Relaxed structures: NaIn

Films of NaIn with (110) faces were cut to different thicknesses. Each has the bulk's composition, and bare surfaces. The in-plane lattice was held at the bulk's, and all atoms relaxed.

The (110) surface of NaIn (Pm-3m), 8.0 Å film, relaxed in PBE (VASP):
6
Lattice="3.7936 0 0 0 5.3649 0 0 0 18.3661" pbc="T T F"
Na 1.897 0 6.252
In 0 2.682 6.678
In 0 0 9.183
Na 1.897 2.682 9.183
In 0 2.682 11.688
Na 1.897 0 12.114

The (110) surface of NaIn (Pm-3m), 10.7 Å film, relaxed in PBE (VASP):
8
Lattice="3.7936 0 0 0 5.3649 0 0 0 21.0491" pbc="T T F"
Na 1.897 0 5.699
In 0 2.682 6.77
In 0 0 8.437
Na 1.897 2.682 9.53
Na 1.897 0 11.519
In 0 2.682 12.612
In 0 0 14.279
Na 1.897 2.682 15.35

The (110) surface of NaIn (Pm-3m), 13.4 Å film, relaxed in PBE (VASP):
10
Lattice="3.7936 0 0 0 5.3649 0 0 0 23.7321" pbc="T T F"
Na 1.897 0 5.865
In 0 2.682 6.723
In 0 0 8.673
Na 1.897 2.682 9.301
Na 1.897 0 11.866
In 0 2.682 11.866
Na 1.897 2.682 14.432
In 0 0 15.06
In 0 2.682 17.009
Na 1.897 0 17.867

The (110) surface of NaIn (Pm-3m), 16.1 Å film, relaxed in PBE (VASP):
12
Lattice="3.7936 0 0 0 5.3649 0 0 0 26.4152" pbc="T T F"
Na 1.897 0 5.504
In 0 2.682 6.538
In 0 0 8.239
Na 1.897 2.682 9.306
Na 1.897 0 11.294
In 0 2.682 12.347
In 0 0 14.068
Na 1.897 2.682 15.121
Na 1.897 0 17.109
In 0 2.682 18.177
In 0 0 19.877
Na 1.897 2.682 20.911
